Relaxed structures: VRu

In VRu, every Ru atom was replaced by Co or Ir. Each began in the structure of VRu, and the atoms and the lattice relaxed within its symmetry.

VRu (Pm-3m), relaxed in TM (VASP):
{"group": "Pm-3m", "cell": {"a": 2.989}, "sites": [["Ru", "1b", 0.5, 0.5, 0.5], ["V", "1a", 0, 0, 0]]}

VCo (Pm-3m), spin-polarized, relaxed in TM (VASP):
{"group": "Pm-3m", "cell": {"a": 2.878}, "sites": [["Co", "1b", 0.5, 0.5, 0.5], ["V", "1a", 0, 0, 0]]}

VIr (Pm-3m), spin-polarized, unstable to distortion according to a learned potential, relaxed in WC (Quantum ESPRESSO):
{"group": "Pm-3m", "cell": {"a": 3.023}, "sites": [["Ir", "1b", 0.5, 0.5, 0.5], ["V", "1a", 0, 0, 0]]}

VIr (Pm-3m), spin-polarized, unstable to distortion according to a learned potential, relaxed in LAK (VASP):
{"group": "Pm-3m", "cell": {"a": 3.075}, "sites": [["Ir", "1b", 0.5, 0.5, 0.5], ["V", "1a", 0, 0, 0]]}

VIr (Pm-3m), spin-polarized, unstable to distortion according to a learned potential, relaxed in TM (VASP):
{"group": "Pm-3m", "cell": {"a": 3.031}, "sites": [["Ir", "1b", 0.5, 0.5, 0.5], ["V", "1a", 0, 0, 0]]}

VIr (Pm-3m), spin-polarized, unstable to distortion according to a learned potential, relaxed in HSE06 (our DFT code):
{"group": "Pm-3m", "cell": {"a": 3.045}, "sites": [["Ir", "1b", 0.5, 0.5, 0.5], ["V", "1a", 0, 0, 0]]}

VIr (Pm-3m), spin-polarized, unstable to distortion according to a learned potential, relaxed in HSEsol (our DFT code):
{"group": "Pm-3m", "cell": {"a": 3.019}, "sites": [["Ir", "1b", 0.5, 0.5, 0.5], ["V", "1a", 0, 0, 0]]}

VCo (Pm-3m), held on the lattice of VRu, spin-polarized, relaxed in r2SCAN (our DFT code):
{"group": "Pm-3m", "cell": {"a": 2.986}, "sites": [["Co", "1b", 0.5, 0.5, 0.5], ["V", "1a", 0, 0, 0]]}

VCo (Pm-3m), held on the lattice of VRu, spin-polarized, relaxed in PBEsol (VASP):
{"group": "Pm-3m", "cell": {"a": 2.971}, "sites": [["Co", "1b", 0.5, 0.5, 0.5], ["V", "1a", 0, 0, 0]]}

VCo (Pm-3m), held on the lattice of VRu, spin-polarized, relaxed in LAK (VASP):
{"group": "Pm-3m", "cell": {"a": 3.024}, "sites": [["Co", "1b", 0.5, 0.5, 0.5], ["V", "1a", 0, 0, 0]]}

VCo (Pm-3m), held on the lattice of VRu, spin-polarized, relaxed in TM (VASP):
{"group": "Pm-3m", "cell": {"a": 2.989}, "sites": [["Co", "1b", 0.5, 0.5, 0.5], ["V", "1a", 0, 0, 0]]}

VCo (Pm-3m), held on the lattice of VRu, spin-polarized, relaxed in HSE06 (our DFT code):
{"group": "Pm-3m", "cell": {"a": 2.969}, "sites": [["Co", "1b", 0.5, 0.5, 0.5], ["V", "1a", 0, 0, 0]]}

VCo (Pm-3m), held on the lattice of VRu, spin-polarized, relaxed in HSEsol (our DFT code):
{"group": "Pm-3m", "cell": {"a": 2.949}, "sites": [["Co", "1b", 0.5, 0.5, 0.5], ["V", "1a", 0, 0, 0]]}
